Relaxed structures: SrS

A uniaxial stress strained SrS along [111]. Positive strain is tensile. The atoms and the rest of the lattice relaxed, so that the only stress is the imposed one.

SrS (Fm-3m), relaxed in PBEsol (VASP):
{"group": "Fm-3m", "cell": {"a": 5.977}, "sites": [["S", "4b", 0, 0, 0.5], ["Sr", "4a", 0, 0, 0]]}

SrS (Fm-3m), relaxed in optB88-vdW (CP2K):
{"group": "Fm-3m", "cell": {"a": 6.052}, "sites": [["S", "4b", 0, 0, 0.5], ["Sr", "4a", 0, 0, 0]]}

SrS (Fm-3m), -1.2% uniaxial strain along [111], relaxed in PBEsol (VASP):
{"group": "R-3m", "cell": {"a": 4.241, "c": 10.227}, "sites": [["S", "3b", 0, 0, 0.5], ["Sr", "3a", 0, 0, 0]]}

SrS (Fm-3m), -1.2% uniaxial strain along [111], relaxed in LDA (ABINIT):
{"group": "R-3m", "cell": {"a": 4.189, "c": 10.102}, "sites": [["S", "3b", 0, 0, 0.5], ["Sr", "3a", 0, 0, 0]]}

SrS (Fm-3m), -1.2% uniaxial strain along [111], relaxed in optB88-vdW (CP2K):
{"group": "R-3m", "cell": {"a": 4.294, "c": 10.357}, "sites": [["S", "3b", 0, 0, 0.5], ["Sr", "3a", 0, 0, 0]]}

SrS (Fm-3m), +1.2% uniaxial strain along [111], relaxed in PBEsol (VASP):
{"group": "R-3m", "cell": {"a": 4.212, "c": 10.476}, "sites": [["S", "3b", 0, 0, 0.5], ["Sr", "3a", 0, 0, 0]]}

SrS (Fm-3m), +1.2% uniaxial strain along [111], relaxed in LDA (ABINIT):
{"group": "R-3m", "cell": {"a": 4.159, "c": 10.347}, "sites": [["S", "3b", 0, 0, 0.5], ["Sr", "3a", 0, 0, 0]]}

SrS (Fm-3m), +1.2% uniaxial strain along [111], relaxed in optB88-vdW (CP2K):
{"group": "R-3m", "cell": {"a": 4.266, "c": 10.609}, "sites": [["S", "3b", 0, 0, 0.5], ["Sr", "3a", 0, 0, 0]]}

SrS (Fm-3m), +2.4% uniaxial strain along [111], relaxed in PBEsol (VASP):
{"group": "R-3m", "cell": {"a": 4.198, "c": 10.6}, "sites": [["S", "3b", 0, 0, 0.5], ["Sr", "3a", 0, 0, 0]]}

SrS (Fm-3m), +2.4% uniaxial strain along [111], relaxed in LDA (ABINIT):
{"group": "R-3m", "cell": {"a": 4.145, "c": 10.47}, "sites": [["S", "3b", 0, 0, 0.5], ["Sr", "3a", 0, 0, 0]]}

SrS (Fm-3m), +2.4% uniaxial strain along [111], relaxed in optB88-vdW (CP2K):
{"group": "R-3m", "cell": {"a": 4.253, "c": 10.735}, "sites": [["S", "3b", 0, 0, 0.5], ["Sr", "3a", 0, 0, 0]]}

SrS (Fm-3m), +2.4% uniaxial strain along [111], other dimensions held, relaxed in PBEsol (VASP):
{"group": "R-3m", "cell": {"a": 4.226, "c": 10.6}, "sites": [["S", "3b", 0, 0, 0.5], ["Sr", "3a", 0, 0, 0]]}

SrS (Fm-3m), +2.4% uniaxial strain along [111], other dimensions held, relaxed in LDA (ABINIT):
{"group": "R-3m", "cell": {"a": 4.174, "c": 10.47}, "sites": [["S", "3b", 0, 0, 0.5], ["Sr", "3a", 0, 0, 0]]}

SrS (Fm-3m), +2.4% uniaxial strain along [111], other dimensions held, relaxed in optB88-vdW (CP2K):
{"group": "R-3m", "cell": {"a": 4.28, "c": 10.735}, "sites": [["S", "3b", 0, 0, 0.5], ["Sr", "3a", 0, 0, 0]]}
